Relaxed structures: SnGeSb2Te5

In SnGeSb2Te5, one Te atom in 20 (site 2 of 5) was replaced by Cl, As or Br. All runs used one cell of 36 atoms, in which the atoms and the lattice relaxed.

SnGeSb2Te5 (Cm), relaxed in r2SCAN:
{"group": "Cm", "cell": {"a": 13.66, "b": 6.17, "c": 9.687, "beta": 133.44}, "sites": [["Ge", "2a", 0.0152, 0.5, 0.0327], ["Sb", "2a", 0.1926, 0.5, 0.8017], ["Sb", "2a", 0.3153, 0, 0.2043], ["Sn", "2a", 0.4182, 0.5, 0.6333], ["Te", "2a", 0.09, 0.5, 0.3766], ["Te", "2a", 0.1989, 0, 0.7922], ["Te", "2a", 0.2803, 0.5, 0.178], ["Te", "2a", 0.396, 0, 0.5851], ["Te", "2a", 0.4934, 0.5, 0.9961]]}

SnGeSb2Te5 (Cm), relaxed in PBE:
{"group": "Cm", "cell": {"a": 13.76, "b": 6.208, "c": 9.748, "beta": 133.67}, "sites": [["Ge", "2a", 0.0154, 0.5, 0.0305], ["Sb", "2a", 0.1893, 0.5, 0.7962], ["Sb", "2a", 0.3124, 0, 0.1989], ["Sn", "2a", 0.4159, 0.5, 0.6325], ["Te", "2a", 0.091, 0.5, 0.3793], ["Te", "2a", 0.2011, 0, 0.7958], ["Te", "2a", 0.281, 0.5, 0.1781], ["Te", "2a", 0.398, 0, 0.5892], ["Te", "2a", 0.496, 0.5, 0.9996]]}

Cl substituting for Te (site 2 of 5) in SnGeSb2Te5 (Cm), 1 in 20, relaxed in r2SCAN:
36
Lattice="6.9493 6.2168 6.8191 6.9493 -6.2168 6.8191 7.0058 6.2168 -6.8904" pbc="T T T"
Sb 8.406 3.125 -2.934
Te 8.43 6.217 -2.76
Te 11.299 3.096 -1.387
Te 11.299 9.338 -1.387
Te 6.927 3.115 -0.07
Te 13.926 6.217 -0.057
Ge 6.696 0 -0.017
Te 13.912 0 -0.02
Ge 13.669 3.219 -0.031
Ge 13.669 9.215 -0.031
Sn 2.62 0 1.33
Te 9.829 0 1.301
Sn 9.503 3.094 1.279
Te 9.841 6.217 1.327
Sb 12.72 0 2.56
Te 12.659 3.114 2.639
Te 12.659 9.32 2.639
Te 5.717 0 2.686
Sb 5.594 3.123 2.879
Sb 12.623 6.217 2.859
Sb 8.38 0 3.827
Sb 8.41 6.217 3.774
Sb 15.355 3.092 3.886
Te 8.404 -3.107 4.11
Te 8.404 3.107 4.11
Te 15.368 6.217 4.084
Te 11.274 6.217 5.473
Cl 11.554 0 5.647
Te 13.876 3.102 6.749
Ge 13.646 0 6.765
Sn 16.453 3.123 8.098
Te 9.835 -3.106 8.228
Sn 9.51 0 8.217
Te 9.835 3.106 8.228
Te 12.638 0 9.478
Sb 12.543 3.093 9.698

Cl substituting for Te (site 2 of 5) in SnGeSb2Te5 (Cm), 1 in 20, relaxed in PBE:
36
Lattice="6.9775 6.2529 6.8537 6.9775 -6.2529 6.8537 7.0349 6.2529 -6.9261" pbc="T T T"
Sb 8.461 3.14 -2.931
Te 8.457 6.253 -2.768
Te 11.333 3.107 -1.401
Te 11.333 9.399 -1.401
Te 6.949 3.13 -0.069
Te 13.975 6.253 -0.063
Ge 6.752 0 -0.022
Te 13.947 0 -0.032
Ge 13.748 3.217 -0.027
Ge 13.748 9.289 -0.027
Sn 2.631 0 1.315
Te 9.851 0 1.318
Sn 9.558 3.111 1.288
Te 9.873 6.253 1.325
Sb 12.776 0 2.597
Te 5.724 0 2.687
Te 12.713 3.129 2.651
Te 12.713 9.377 2.651
Sb 12.681 6.253 2.848
Sb 5.622 3.143 2.885
Sb 8.471 6.253 3.819
Sb 8.392 0 3.86
Sb 15.438 3.113 3.922
Te 8.416 -3.127 4.146
Te 8.416 3.127 4.146
Te 15.423 6.253 4.108
Te 11.309 6.253 5.484
Cl 11.585 0 5.655
Ge 13.727 0 6.803
Te 13.927 3.123 6.785
Sn 16.535 3.142 8.142
Sn 9.571 0 8.243
Te 9.854 -3.126 8.268
Te 9.854 3.126 8.268
Te 12.698 0 9.525
Sb 12.6 3.11 9.739

As substituting for Te (site 2 of 5) in SnGeSb2Te5 (Cm), 1 in 20, relaxed in r2SCAN:
36
Lattice="6.9105 6.1421 6.672 6.9105 -6.1421 6.672 7.1536 6.1421 -6.9298" pbc="T T T"
Sb 8.452 3.07 -3.003
Te 8.573 6.142 -2.783
Te 11.47 3.06 -1.57
Te 11.47 9.224 -1.57
Ge 13.87 3.061 -0.284
Ge 13.87 9.223 -0.284
Te 7.035 3.064 -0.247
Ge 6.818 0 -0.106
Te 9.934 0 1.227
Sn 9.552 3.084 1.194
Te 9.947 6.142 1.19
Sn 2.57 0 1.419
Te 12.773 3.082 2.32
Te 12.773 9.202 2.32
Te 5.789 0 2.499
Sb 12.543 6.142 2.686
Sb 5.557 3.064 2.795
Sb 12.389 0 2.979
Sb 15.363 3.072 3.668
Te 15.507 6.142 3.836
Sb 8.495 0 3.921
Sb 8.369 6.142 3.857
Te 8.469 -3.074 3.965
Te 8.469 3.074 3.965
Te 11.292 6.142 5.247
As 11.215 0 5.261
Ge 13.44 0 6.422
Te 13.945 3.078 6.425
Te 6.982 0 6.559
Te 7.004 6.142 6.557
Sn 16.463 3.058 7.866
Te 9.824 -3.075 8
Sn 9.499 0 8.018
Te 9.824 3.075 8
Te 12.623 0 9.131
Sb 12.467 3.078 9.467

As substituting for Te (site 2 of 5) in SnGeSb2Te5 (Cm), 1 in 20, relaxed in PBE:
36
Lattice="6.9364 6.1772 6.7412 6.9364 -6.1772 6.7412 7.1496 6.1772 -6.9698" pbc="T T T"
Sb 8.492 3.086 -3.021
Te 8.54 6.177 -2.768
Te 11.461 3.065 -1.562
Te 11.461 9.289 -1.562
Ge 13.906 3.078 -0.254
Ge 13.906 9.276 -0.254
Te 7.022 3.085 -0.223
Ge 6.85 0 -0.074
Sn 9.576 3.104 1.198
Te 9.953 6.177 1.227
Te 9.931 0 1.257
Sn 2.58 0 1.42
Te 12.798 3.1 2.372
Te 12.798 9.254 2.371
Te 5.801 0 2.54
Sb 12.603 6.177 2.733
Sb 5.604 3.081 2.824
Sb 12.452 0 3.037
Sb 15.428 3.091 3.72
Sb 8.438 6.177 3.91
Te 15.514 6.177 3.912
Te 8.461 -3.092 4.016
Sb 8.563 0 3.968
Te 8.461 3.092 4.016
As 11.224 0 5.332
Te 11.305 6.177 5.316
Ge 13.493 0 6.523
Te 13.958 3.092 6.518
Te 6.984 0 6.631
Te 7.018 6.177 6.627
Sn 16.512 3.073 7.939
Te 9.831 -3.092 8.085
Sn 9.531 0 8.088
Te 9.831 3.092 8.085
Te 12.668 0 9.241
Sb 12.541 3.097 9.566

Br substituting for Te (site 2 of 5) in SnGeSb2Te5 (Cm), 1 in 20, relaxed in r2SCAN:
36
Lattice="6.9479 6.2149 6.8228 6.9479 -6.2149 6.8228 7.0083 6.2149 -6.8984" pbc="T T T"
Sb 8.41 3.127 -2.941
Te 8.428 6.215 -2.766
Te 11.299 3.097 -1.391
Te 11.299 9.333 -1.391
Te 6.929 3.121 -0.065
Te 13.938 6.215 -0.064
Ge 6.696 0 -0.013
Te 13.923 0 -0.04
Ge 13.671 3.21 -0.035
Ge 13.671 9.22 -0.035
Sn 2.622 0 1.323
Te 9.828 0 1.304
Sn 9.507 3.091 1.28
Te 9.81 6.215 1.313
Sb 12.721 0 2.556
Te 12.662 3.112 2.633
Te 12.662 9.318 2.633
Te 5.71 0 2.683
Sb 5.599 3.119 2.884
Sb 12.64 6.215 2.859
Sb 8.379 0 3.833
Sb 8.42 6.215 3.79
Sb 15.358 3.088 3.882
Te 8.404 -3.105 4.112
Te 8.404 3.105 4.112
Te 15.352 6.215 4.09
Te 11.277 6.215 5.471
Br 11.427 0 5.575
Ge 13.725 0 6.821
Te 13.877 3.094 6.758
Sn 16.455 3.124 8.102
Te 9.83 -3.105 8.239
Sn 9.52 0 8.214
Te 9.83 3.105 8.239
Te 12.646 0 9.489
Sb 12.547 3.096 9.707

Br substituting for Te (site 2 of 5) in SnGeSb2Te5 (Cm), 1 in 20, relaxed in PBE:
36
Lattice="6.9619 6.2517 6.8474 6.9619 -6.2517 6.8474 7.0323 6.2517 -6.9333" pbc="T T T"
Sb 8.457 3.143 -2.937
Te 8.445 6.252 -2.773
Te 11.315 3.103 -1.414
Te 11.315 9.4 -1.414
Te 13.937 0 -0.059
Te 6.935 3.138 -0.071
Te 13.964 6.252 -0.087
Ge 6.755 0 -0.015
Ge 13.736 3.206 -0.036
Ge 13.736 9.297 -0.036
Sn 2.635 0 1.309
Te 9.83 0 1.308
Sn 9.547 3.107 1.28
Te 9.805 6.252 1.294
Sb 12.75 0 2.589
Te 12.691 3.127 2.635
Te 12.691 9.376 2.635
Te 5.718 0 2.684
Sb 12.684 6.252 2.835
Sb 5.618 3.139 2.882
Sb 8.469 6.252 3.837
Sb 8.397 0 3.872
Sb 15.419 3.109 3.91
Te 8.405 -3.125 4.143
Te 8.405 3.125 4.143
Te 15.387 6.252 4.093
Te 11.295 6.252 5.465
Br 11.417 0 5.557
Te 13.897 3.114 6.776
Ge 13.811 0 6.861
Sn 16.509 3.144 8.128
Sn 9.571 0 8.206
Te 9.824 -3.127 8.262
Te 9.824 3.127 8.262
Te 12.679 0 9.523
Sb 12.58 3.112 9.729
